Trigonal Mg2Dy3CrS8 from first principles

The starting structure is Materials Project mp-1247249.

Method
VASP relaxed the atoms and the lattice in PBE, with PBE PAW potentials (Mg, S, Cr_pv, Dy_3), a 520 eV cutoff, Gaussian smearing of 0.05 eV and 3×3×2 k-points along the computed cell's own vectors. The spins are collinear and spin–orbit coupling is left out, so no moment has an orbital part. An atom's moment is the part within a sphere round it, so the atoms' moments needn't add up to the cell's. In a test, such moments on V to Ni lay typically 0.2 to 0.4 μB from measured ordered moments. In a test, a search of spin orders like the one below ended with antiparallel spins for three in four known antiferromagnets, and with parallel ones for seven in eight ferromagnets.

Computing times, on virtual CPUs of a shared Intel Xeon server
Method | k-points | Work | Runs | Total CPU time
PBE (VASP) | 3×3×2 | 1 cell of 28 atoms, relaxed | 7 | 6.3 h
A total includes any relaxation, mostly from another method's geometry, and further runs for band edges, spin states, other properties or references, whose cells and meshes can differ.

The 4f electrons of Dy are frozen in the core, as in Dy³⁺, so no computed moment includes theirs. By Hund's rules the free ion has 10 μB, from spin and orbit together, and a crystal's field can lower that. The PBE formation energy is against the pure elements, each relaxed by the same method. It includes the fitted corrections of Wang et al. (2021) that the Materials Project uses: −0.503 eV for each S. In a test on known compounds, such values lay typically 0.05 eV per atom from measured enthalpies, and over 0.18 in one case of ten. It doesn't show whether the crystal is stable against other compounds.

Results
Property | Method and value
Net spin moment of the 28-atom cell, without the 4f electrons of Dy | PBE gives 0.00 μB
Formation energy | PBE gives −1.881 eV/atom
Volume | PBE gives 23.36 Å³ per atom

In PBE the state given has antiparallel spins that cancel, and a gap at the computed k-points. Its spins started with sizes of 4 μB on Cr. The cell was doubled to hold this order. The crystal was first relaxed from a start with parallel spins, and two other patterns of signs were then tried at that geometry. The lower lay 5 meV per atom of Cr below the first state, so it was relaxed in its turn and is the one given. The first had parallel spins, with a net moment of 6.00 μB for this cell. So small a difference leaves the true order open. The relaxation kept the symmetry of the atoms and their starting spins. Any distortions of under 0.02 Å were then averaged out.

Structure
The crystal is trigonal (R-3m). Its 28-atom cell in POSCAR format:
Mg2Dy3CrS8
1.0
3.8877 2.2446 6.2453
-3.8877 6.7337 0
-7.7754 -4.4891 6.2453
Mg S Cr Dy
4 16 2 6
Direct
0.7482 0 0.8741
0.2518 0 0.1259
0.2482 0.5 0.3741
0.7518 0.5 0.6259
0.0009 0 0.7299
0.7697 0.7706 0.4995
0.5096 0 0.2548
0.7697 0.2294 0.4995
0.4904 0 0.7452
0.2303 0.7706 0.5005
0.9991 0 0.2701
0.2303 0.2294 0.5005
0.5009 0.5 0.2299
0.2697 0.2706 0.9995
0.0096 0.5 0.7548
0.2697 0.7294 0.9995
0.9904 0.5 0.2452
0.7303 0.2706 0.0005
0.4991 0.5 0.7701
0.7303 0.7294 0.0005
0 0 0.5
0.5 0.5 0
0.5 0 0.5
0.75 0.25 0.25
0.75 0.75 0.25
0 0.5 0
0.25 0.75 0.75
0.25 0.25 0.75

Spin moments in μB, without the 4f electrons of Dy, in the same order of atoms:
PBE: 0.00 0.00 0.00 0.00 −0.02 −0.02 0.00 −0.02 0.00 −0.02 −0.02 −0.02 0.02 0.02 0.00 0.02 0.00 0.02 0.02 0.02 2.90 −2.90 0.01 0.00 0.00 −0.01 0.00 0.00